Relaxed structures: CeCuSnH

In CeCuSnH, every Sn atom was replaced by Si or Ge. Each began in the structure of CeCuSnH, and the atoms and the lattice relaxed within its symmetry.

CeCuGeH (P-3m1), relaxed in PBE (VASP):
{"group": "P-3m1", "cell": {"a": 4.167, "c": 8.344}, "sites": [["Ce", "1a", 0, 0, 0], ["Ce", "1b", 0, 0, 0.5], ["Cu", "2d", "1/3", "2/3", 0.763], ["Ge", "2d", "1/3", "2/3", 0.2799], ["H", "2d", "1/3", "2/3", 0.9654]]}

CeCuGeH (P-3m1), held on the lattice of CeCuSnH, relaxed in PBE (VASP):
{"group": "P-3m1", "cell": {"a": 4.388, "c": 8.597}, "sites": [["Ce", "1a", 0, 0, 0], ["Ce", "1b", 0, 0, 0.5], ["Cu", "2d", "1/3", "2/3", 0.7635], ["Ge", "2d", "1/3", "2/3", 0.285], ["H", "2d", "1/3", "2/3", 0.9593]]}
